Relaxed structures: Nb2AsP

One point defect at a time was put into Nb2AsP: Nb vacancy (next to 4 As and 2 P); F interstitial. The perfect cell has 32 atoms. Its lattice was held, and the atoms relaxed.

Nb2AsP (Pc), relaxed in r2SCAN:
{"group": "Pc", "cell": {"a": 4.814, "b": 9.613, "c": 6.279, "beta": 112.58}, "sites": [["As", "2a", 0.0803, 0.3107, 0.6654], ["As", "2a", 0.5823, 0.4379, 0.167], ["Nb", "2a", 0.0007, 0.433, 0.0042], ["Nb", "2a", 0.4939, 0.3061, 0.4977], ["Nb", "2a", 0.5061, 0.1814, 0.0022], ["Nb", "2a", 0.9994, 0.0586, 0.4961], ["P", "2a", 0.0847, 0.1855, 0.1648], ["P", "2a", 0.583, 0.0626, 0.6637]]}

A neutral Nb vacancy (next to 4 As and 2 P) in Nb2AsP (Pc), 32-atom cell, relaxed in PBEsol:
31
Lattice="2.3939 0 -5.7169 7.177 0 5.715 -4.7855 -9.5581 0.001" pbc="T T T"
As -0.023 -5.327 -4.8
Nb 1.202 -9.014 -2.877
Nb -1.208 -6.599 -2.859
Nb 3.612 -1.726 -2.854
Nb 1.194 -4.172 -2.837
P -1.18 -8.943 -1.928
As 1.187 -6.6 -1.9
As 3.614 -4.184 -1.916
P 1.169 -1.787 -1.933
P 5.973 -1.76 -1.875
As -1.197 -4.144 -1.798
Nb -2.37 -7.812 0.018
Nb 2.423 -7.838 0.034
Nb 0.004 -5.432 0.039
Nb 4.761 -5.448 0.036
Nb 2.365 -2.932 -0.002
Nb 0.013 -0.555 -0.01
Nb 4.786 -0.559 -0.028
As -0.083 -2.957 0.913
As 4.857 -3.002 0.859
P 2.4 -0.606 0.936
P 7.202 -0.626 0.904
P 0.009 -7.793 0.955
P 4.805 -7.793 0.968
As 2.384 -5.366 0.971
Nb 3.585 -9.009 2.831
Nb 5.971 -1.719 2.824
Nb 1.164 -6.632 2.853
Nb 3.625 -4.107 2.857
P 1.21 -8.983 3.795
As 3.567 -6.58 3.788

A neutral Nb vacancy (next to 4 As and 2 P) in Nb2AsP (Pc), 32-atom cell, relaxed in r2SCAN:
31
Lattice="2.4089 0 -5.7983 7.2186 0 5.7949 -4.8138 -9.6131 0.0017" pbc="T T T"
As -0.018 -5.391 -4.857
Nb 1.206 -9.065 -2.926
Nb -1.215 -6.646 -2.903
Nb 1.213 -4.206 -2.891
Nb 3.64 -1.736 -2.899
P 1.169 -1.796 -1.96
P -1.185 -9.001 -1.95
As 1.194 -6.636 -1.922
As -1.19 -4.179 -1.856
As 3.642 -4.209 -1.93
P 6 -1.76 -1.919
Nb -2.384 -7.866 0.015
Nb 2.436 -7.876 0.031
Nb 0 -5.457 0.029
Nb 4.793 -5.477 0.042
Nb 2.377 -2.948 -0.007
Nb 0.006 -0.562 -0.009
Nb 4.819 -0.566 -0.034
As -0.058 -2.975 0.939
As 4.857 -3.016 0.888
P 2.412 -0.608 0.948
P 7.249 -0.603 0.931
P 0.009 -7.835 0.97
P 4.829 -7.839 0.985
As 2.396 -5.397 0.99
Nb 3.604 -9.056 2.873
Nb 1.168 -6.665 2.891
Nb 3.643 -4.129 2.891
Nb 6.002 -1.714 2.853
P 1.216 -9.036 3.856
As 3.586 -6.614 3.854

A neutral F interstitial in Nb2AsP (Pc), 32-atom cell, relaxed in PBEsol:
33
Lattice="2.3939 0 -5.7169 7.177 0 5.715 -4.7855 -9.5581 0.001" pbc="T T T"
As 0.011 -5.399 -4.753
Nb 1.166 -9.033 -2.88
Nb -1.243 -6.637 -2.86
Nb 1.207 -4.162 -2.839
Nb 3.534 -1.7 -2.747
P 1.132 -1.783 -1.963
P -1.208 -8.944 -1.903
As 1.168 -6.621 -1.923
As 3.573 -4.269 -1.858
As -1.174 -4.2 -1.896
P 5.997 -1.751 -1.818
Nb 2.332 -2.92 -0.184
Nb 2.396 -7.868 0.01
Nb -2.386 -7.811 0.023
Nb 0.01 -5.425 0.036
Nb 7.154 -2.96 -0.007
Nb -0.031 -0.575 -0.025
Nb 4.734 -0.578 0.012
Nb 4.789 -5.454 0.051
P -0.011 -7.803 0.943
P 4.778 -7.812 0.945
As 2.413 -5.472 0.919
As -0.078 -2.955 0.908
As 4.816 -3.028 0.903
P 7.148 -0.618 0.942
P 2.324 -0.522 0.888
F 2.383 -2.948 1.85
Nb 3.576 -9.016 2.836
Nb 1.161 -6.652 2.835
Nb 5.944 -1.758 2.864
Nb 3.62 -4.201 2.97
P 1.176 -8.98 3.77
As 3.552 -6.631 3.807

A neutral F interstitial in Nb2AsP (Pc), 32-atom cell, relaxed in r2SCAN:
33
Lattice="2.4089 0 -5.7983 7.2186 0 5.7949 -4.8138 -9.6131 0.0017" pbc="T T T"
As 0.008 -5.431 -4.816
Nb 1.176 -9.084 -2.924
Nb -1.25 -6.677 -2.903
Nb 1.21 -4.186 -2.881
Nb 3.558 -1.714 -2.787
P 1.146 -1.794 -1.981
P -1.213 -8.999 -1.929
As 1.174 -6.66 -1.945
As 3.591 -4.291 -1.881
As -1.188 -4.225 -1.92
P 6.037 -1.761 -1.848
Nb 2.347 -2.939 -0.186
Nb -2.399 -7.856 0.016
Nb 2.411 -7.915 0.005
Nb 0.006 -5.458 0.031
Nb 4.812 -5.485 0.047
Nb 7.195 -2.975 -0.015
Nb -0.027 -0.578 -0.025
Nb 4.766 -0.58 0.004
As 2.421 -5.514 0.936
As -0.086 -2.975 0.924
As 4.852 -3.043 0.921
P 2.346 -0.516 0.902
P 4.806 -7.856 0.961
P -0.011 -7.848 0.96
P 7.194 -0.619 0.958
F 2.391 -2.965 1.866
Nb 3.598 -9.067 2.875
Nb 1.165 -6.692 2.873
Nb 5.986 -1.766 2.902
Nb 3.636 -4.221 3.005
P 1.186 -9.032 3.83
As 3.572 -6.664 3.865
